Tetragonal PtRuNi2Si2 from first principles

PtRuNi2Si2 was derived from PtPdNi2Si2 (P4mm) by replacing Pd by Ru.

r2SCAN: meta-GGA DFT (our DFT code), gave the structure
HSE06: hybrid DFT (our DFT code), relaxed for itself
PBEsol: plane-wave DFT (our DFT code), relaxed for itself
RPA@r2SCAN: random-phase approximation (VASP), at the r2SCAN geometry

Computing times, on virtual CPUs of a shared AMD EPYC server
Method | k-points | One run
r2SCAN (our DFT code) | 10×10×6 | 57 s on 1 CPU
r2SCAN (VASP) | 10×10×6 | not given
PBEsol (our DFT code) | 10×10×6 | 38 s on 1 CPU
MVS (VASP) | 10×10×6 | not given
SCAN (VASP) | 10×10×6 | not given
HSE06 (our DFT code) | 8×8×5 | 80 s on 2 CPUs
RPA@r2SCAN (VASP) | n/a | not given
PBEsol+DMFT (w2dynamics) | 14×14×8 | not given
One run is the wall time to compute the 6-atom cell from scratch, at fixed geometry with those k-points, plus any analysis of its bands, orbitals and charges, which differs between methods. The RPA's time for a cell covers about twenty starts of its program, on the primitive cell and several k-meshes, which count as one run. DMFT's k-points and times are for primitive cells, which can have fewer atoms, and one run covers its bands and all the iterations of its loop.

The properties listed below are for a state with no moment on Ni. The RPA's numerical error is about 5 meV per atom in a crystal with a clear gap and 15 in one without, or at times three times that, so it doesn't resolve smaller differences. Its formation energies count from magnetic elements whose own energies can be 0.1 to 0.2 eV per atom off. HSE06 tends to make a metal's bands too wide and its moments too large, so a GGA is often nearer to measurement. The density of states is a broadened average over interpolated bands, and can be 20% or more from the value at the Fermi level itself.

Property | r2SCAN | HSE06 | PBEsol | RPA@r2SCAN
Formation energy (eV/atom) | −0.556 | −0.628 | −0.601 | −0.475
Volume per atom (Å³) | 12.32 | 12.18 | 12.22 | n/a
Bulk modulus (GPa) | n/a | 246 | 244 | n/a
Density of states at E_F (states/eV per atom) | 0.66 | 0.28 | 0.70 | n/a
Shear modulus (GPa) | n/a | 69 | 66 | n/a
Highest phonon at Γ (cm⁻¹) | 437 | 437 | 438 | n/a

It has no band gap in r2SCAN, and the states at the Fermi level are mainly Ru d and Ni d. It has none in HSE06 either. Dynamical mean-field theory (PBEsol+DMFT in w2dynamics; U = 8.5 eV and J = 0.93 eV on Ni d; U = 4.7 eV and J = 0.62 eV on Ru d) describes the paramagnet at 600 K. Such results depend on U and J. The paramagnet is a Fermi liquid. It has a mass enhancement of 1.3 and no large unscreened d moment.

At 0 K, r2SCAN finds no imaginary vibration at the zone centre.

{"space_group": "P4mm (No. 99)", "abc_angstrom": [3.502, 3.502, 6.026], "angles": [90, 90, 90], "sites": [["Si", "1a", 0, 0, 0.7482], ["Si", "1b", 0.5, 0.5, 0.2479], ["Ni", "2c", 0, 0.5, 0.0008], ["Ru", "1a", 0, 0, 0.3579], ["Pt", "1b", 0.5, 0.5, 0.6424]]}